Relaxed structures: LuYAl2O6

In LuYAl2O6, every Y atom was replaced by Sc, Ti or Bi. Each began in the structure of LuYAl2O6, and the atoms and the lattice relaxed within its symmetry.

LuScAl2O6 (P4/mmm), unstable to distortion according to a learned potential, relaxed in PBEsol (VASP):
{"group": "P4/mmm", "cell": {"a": 3.635, "c": 7.269}, "sites": [["Al", "2g", 0, 0, 0.2525], ["Lu", "1c", 0.5, 0.5, 0], ["O", "1a", 0, 0, 0], ["O", "1b", 0, 0, 0.5], ["O", "4i", 0, 0.5, 0.2525], ["Sc", "1d", 0.5, 0.5, 0.5]]}

LuTiAl2O6 (P4/mmm), spin-polarized, unstable to distortion according to a learned potential, relaxed in PBEsol (VASP):
{"group": "P4/mmm", "cell": {"a": 3.631, "c": 7.227}, "sites": [["Al", "2g", 0, 0, 0.2538], ["Lu", "1c", 0.5, 0.5, 0], ["O", "1a", 0, 0, 0], ["O", "1b", 0, 0, 0.5], ["O", "4i", 0, 0.5, 0.2539], ["Ti", "1d", 0.5, 0.5, 0.5]]}

LuBiAl2O6 (P4/mmm), unstable to distortion according to a learned potential, relaxed in PBEsol (VASP):
{"group": "P4/mmm", "cell": {"a": 3.705, "c": 7.421}, "sites": [["Al", "2g", 0, 0, 0.2455], ["Bi", "1d", 0.5, 0.5, 0.5], ["Lu", "1c", 0.5, 0.5, 0], ["O", "1a", 0, 0, 0], ["O", "1b", 0, 0, 0.5], ["O", "4i", 0, 0.5, 0.2412]]}

LuScAl2O6 (P4/mmm), held on the lattice of LuYAl2O6, relaxed in PBEsol (VASP):
{"group": "P4/mmm", "cell": {"a": 3.667, "c": 7.333}, "sites": [["Al", "2g", 0, 0, 0.2526], ["Lu", "1c", 0.5, 0.5, 0], ["O", "1a", 0, 0, 0], ["O", "1b", 0, 0, 0.5], ["O", "4i", 0, 0.5, 0.2524], ["Sc", "1d", 0.5, 0.5, 0.5]]}
